Trigonal CrAlCl6 from first principles

CrAlCl6 was derived from CrFeCl6 (R3; itself made from FeCl3 by substitution) by replacing Fe by Al.

How was it computed?
The geometry is from rev-vdW-DF2 (VASP, 500 eV cutoff) under symmetry constraints.

Computing times, on virtual CPUs of a shared server
Method | k-points | One run
rev-vdW-DF2 (VASP) | 8×8×8 | 2.8 min on 12 CPUs
One run is the wall time to compute the 8-atom cell from scratch, at fixed geometry with those k-points, plus any analysis of its bands, orbitals and charges, which differs between methods.

The spins were started parallel, and another order may lie lower.

Where are the atoms?
data_CrAlCl6
_symmetry_space_group_name_H-M 'R3'
_symmetry_Int_Tables_number 146
_cell_length_a 5.943
_cell_length_b 5.943
_cell_length_c 17.227
_cell_angle_alpha 90
_cell_angle_beta 90
_cell_angle_gamma 120
loop_
_atom_site_label
_atom_site_fract_x
_atom_site_fract_y
_atom_site_fract_z
Cl1 0.6467 0.0023 0.0772
Cl2 0.0219 0.3345 0.2561
Cr1 0 0 0.3335
Al1 0 0 0.6665

Al has 6 Cl at 2.33 Å; Cr has 6 Cl at 2.34 Å.

What does the calculation predict?
Band gap (eV): rev-vdW-DF2 gives 1.89
Formation energy (eV/atom): rev-vdW-DF2 gives −1.498
Spin moment per atom (μB): rev-vdW-DF2 gives 0.38
Volume per atom (Å³): rev-vdW-DF2 gives 21.96

In rev-vdW-DF2 the valence edge is mainly Cr d and Cl p; the conduction edge is mainly Cr d and Cl p. Local-orbital LDA in the program SIESTA disagrees on the volume per atom, giving 19.96 Å³. Local-orbital LDA in the program CP2K has no result, as it didn't converge within the allowed steps.